Relaxed structures: Mg2HgZnSeTe3

The Mg and Hg atoms of Mg2HgZnSeTe3 were arranged in different patterns on the sites that they share. All patterns used one cell of 16 atoms with 6 of these sites, and the atoms and the lattice relaxed.

Mg2HgZnSeTe3 (Pmm2), relaxed in HSE06 (VASP):
{"group": "Pmm2", "cell": {"a": 4.451, "b": 8.919, "c": 6.283}, "sites": [["Hg", "1d", 0.5, 0.5, 0.4853], ["Mg", "2g", 0, 0.2589, 0.0111], ["Se", "1b", 0, 0.5, 0.2339], ["Te", "1a", 0, 0, 0.2647], ["Te", "2h", 0.5, 0.2435, 0.746], ["Zn", "1c", 0.5, 0, 0.502]]}

Mg2HgZnSeTe3 (Pmm2), relaxed in r2SCAN (VASP):
{"group": "Pmm2", "cell": {"a": 4.448, "b": 8.915, "c": 6.274}, "sites": [["Hg", "1d", 0.5, 0.5, 0.486], ["Mg", "2g", 0, 0.2585, 0.0113], ["Se", "1b", 0, 0.5, 0.2316], ["Te", "1a", 0, 0, 0.2661], ["Te", "2h", 0.5, 0.2421, 0.746], ["Zn", "1c", 0.5, 0, 0.5016]]}

Mg2HgZnSeTe3 (P1), relaxed in PBEsol (VASP):
16
Lattice="-4.4111 0 -6.2848 4.392 0.0034 -6.2713 -0.0034 -8.8438 0.0024" pbc="T T T"
Mg -0.045 -2.276 -12.473
Mg -0.061 -6.535 -12.429
Se -0.007 -4.395 -11.025
Te -0.006 -8.835 -10.849
Zn -2.209 -8.83 -9.395
Zn 2.192 0.003 -9.353
Te -2.28 -6.681 -7.894
Te 2.247 -6.626 -7.948
Te 2.208 -2.201 -7.921
Te -2.205 -2.108 -7.847
Hg 0.006 -6.672 -6.285
Mg 0.034 -2.314 -6.219
Se -0.033 -4.422 -4.773
Te 0.002 -0.047 -4.569
Mg -2.208 -4.404 -3.374
Hg 2.146 -4.375 -3.187

Mg2HgZnSeTe3 (P1), relaxed in r2SCAN (VASP):
16
Lattice="-4.4389 0.0003 -6.3096 4.4222 0.0024 -6.2978 -0.0021 -8.8879 0.0019" pbc="T T T"
Mg -0.051 -6.561 -12.484
Mg -0.039 -2.293 -12.524
Se 0.015 -4.418 -11.082
Te -0.005 -8.877 -10.909
Zn -2.217 -8.88 -9.44
Zn 2.203 0.001 -9.39
Te 2.275 -6.65 -7.981
Te -2.294 -6.719 -7.925
Te 2.222 -2.218 -7.939
Te -2.216 -2.118 -7.867
Hg 0.017 -6.712 -6.311
Mg 0.033 -2.329 -6.246
Se -0.055 -4.426 -4.792
Te 0.002 -0.061 -4.589
Mg -2.225 -4.419 -3.384
Hg 2.152 -4.396 -3.198

Mg2HgZnSeTe3 (Amm2), relaxed in PBEsol (VASP):
{"group": "Amm2", "cell": {"a": 8.848, "b": 8.799, "c": 12.53}, "sites": [["Hg", "4c", 0.2505, 0, 0.4983], ["Mg", "4c", 0.258, 0, 0.9915], ["Mg", "4e", 0.5, 0.2496, 0.2667], ["Se", "2b", 0.5, 0, 0.3748], ["Se", "2b", 0.5, 0, 0.8767], ["Te", "2a", 0, 0, 0.3609], ["Te", "2a", 0, 0, 0.8629], ["Te", "8f", 0.2495, 0.2443, 0.131], ["Zn", "4d", 0, 0.2488, 0.7438]]}

Mg2HgZnSeTe3 (Amm2), relaxed in r2SCAN (VASP):
{"group": "Amm2", "cell": {"a": 8.888, "b": 8.847, "c": 12.597}, "sites": [["Hg", "4c", 0.2506, 0, 0.4983], ["Mg", "4c", 0.2589, 0, 0.9919], ["Mg", "4e", 0.5, 0.25, 0.7669], ["Se", "2b", 0.5, 0, 0.3726], ["Se", "2b", 0.5, 0, 0.877], ["Te", "2a", 0, 0, 0.3605], ["Te", "2a", 0, 0, 0.8644], ["Te", "8f", 0.2505, 0.2438, 0.131], ["Zn", "4d", 0, 0.2481, 0.7436]]}

Mg2HgZnSeTe3 (Pm), relaxed in HSE06 (VASP):
{"group": "Pm", "cell": {"a": 6.302, "b": 4.445, "c": 8.868, "beta": 90.06}, "sites": [["Hg", "1a", 0.993, 0, 0.7511], ["Mg", "1a", 0.9901, 0, 0.2608], ["Mg", "1b", 0.5346, 0.5, 0.494], ["Se", "1a", 0.7491, 0, 0.4946], ["Te", "1a", 0.7259, 0, 0.0046], ["Te", "1b", 0.2539, 0.5, 0.249], ["Te", "1b", 0.2661, 0.5, 0.7461], ["Zn", "1b", 0.4874, 0.5, 0.9997]]}

Mg2HgZnSeTe3 (Pm), relaxed in PBEsol (VASP):
{"group": "Pm", "cell": {"a": 6.265, "b": 4.42, "c": 8.811, "beta": 90.12}, "sites": [["Hg", "1a", 0.9929, 0, 0.7526], ["Mg", "1a", 0.9901, 0, 0.2597], ["Mg", "1b", 0.5355, 0.5, 0.4945], ["Se", "1a", 0.7508, 0, 0.4959], ["Te", "1a", 0.722, 0, 0.0039], ["Te", "1b", 0.2559, 0.5, 0.2472], ["Te", "1b", 0.2656, 0.5, 0.7472], ["Zn", "1b", 0.4872, 0.5, 0.9989]]}

Mg2HgZnSeTe3 (Pm), relaxed in r2SCAN (VASP):
{"group": "Pm", "cell": {"a": 6.299, "b": 4.437, "c": 8.861, "beta": 90.12}, "sites": [["Hg", "1a", 0.993, 0, 0.7537], ["Mg", "1a", 0.9901, 0, 0.2606], ["Mg", "1b", 0.5363, 0.5, 0.4932], ["Se", "1a", 0.7496, 0, 0.4938], ["Te", "1a", 0.7229, 0, 0.0054], ["Te", "1b", 0.2541, 0.5, 0.2481], ["Te", "1b", 0.2682, 0.5, 0.7459], ["Zn", "1b", 0.4859, 0.5, 0.9994]]}
